Crystal record: Ti6CN5 (P-31m)

Ti6CN5 was modelled from Nb6CN5 (P-31m; itself made from NbN by substitution) by replacing Nb by Ti.

r2SCAN: meta-GGA DFT (our DFT code), gave the structure
HSE06: hybrid DFT (our DFT code), relaxed for itself

Computing times, on virtual CPUs of a shared AMD EPYC server
Method | k-points | One run
r2SCAN (our DFT code) | 7×7×6 | 34 s on 1 CPU
rSCAN (VASP) | 7×7×6 | not given
HSE06 (our DFT code) | 7×7×6 | 45 s on 4 CPUs
PBEsol+DMFT (w2dynamics) | 10×10×8 | not given
One run is the wall time to compute the 12-atom cell from scratch, at fixed geometry with those k-points, plus any analysis of its bands, orbitals and charges, which differs between methods. DMFT's k-points and times are for primitive cells, which can have fewer atoms, and one run covers its bands and all the iterations of its loop.

The formation energy's elemental references include diamond-cubic C. The resistivity is only the part that phonons cause in a perfect, ordered crystal, by the Boltzmann equation with harmonic phonons and no thermal expansion. In tests, half of 74 compounds measured 1.1 to 2 times r2SCAN's value, or 1.2 to 2.1 times PBEsol's, in part from their defects. A quarter measured more, carbides often several times as much, and a few about a third less than was computed. The mean over directions is the inverse of the mean conductivity, and is near a polycrystal's value. HSE06 tends to make a metal's bands too wide and its moments too large, so a GGA is often nearer to measurement.

The crystal is trigonal (P-31m). Its primitive cell in JSON:
{"lattice_angstrom": [[5.1008, 0.0, 0.0], [-2.5504, 4.4174, 0.0], [0.0, 0.0, 5.1106]], "species": ["C", "N", "N", "N", "N", "N", "Ti", "Ti", "Ti", "Ti", "Ti", "Ti"], "fractional": [[0.0, 0.0, 0.5], [0.0, 0.0, 0.0], [0.3333, 0.6667, 0.5], [0.3333, 0.6667, 0.0], [0.6667, 0.3333, 0.5], [0.6667, 0.3333, 0.0], [0.334, 0.0, 0.7457], [0.334, 0.334, 0.2543], [0.666, 0.666, 0.7457], [0.666, 0.0, 0.2543], [0.0, 0.334, 0.7457], [0.0, 0.666, 0.2543]]}

Property | Method and value
Formation energy (eV/atom) | r2SCAN gives −1.658, HSE06 gives −1.582
Volume per atom (Å³) | r2SCAN gives 9.60, HSE06 gives 9.43
Resistivity from phonons at 300 K (mean over directions), in μΩ cm | r2SCAN gives 26.9

It has no band gap in r2SCAN, and the states at the Fermi level are mainly Ti d. It has none in HSE06 either. Dynamical mean-field theory (PBEsol+DMFT in w2dynamics; U = 4.6 eV and J = 0.57 eV on Ti d; a static U of 6 eV on N p) describes the paramagnet at 600 K. Such results depend on U and J, and some true Mott insulators stay metals. The paramagnet is a Fermi liquid. It has a mass enhancement of 1.1 and no large unscreened d moment.

At 0 K, r2SCAN finds no imaginary vibration in a supercell of 96 atoms.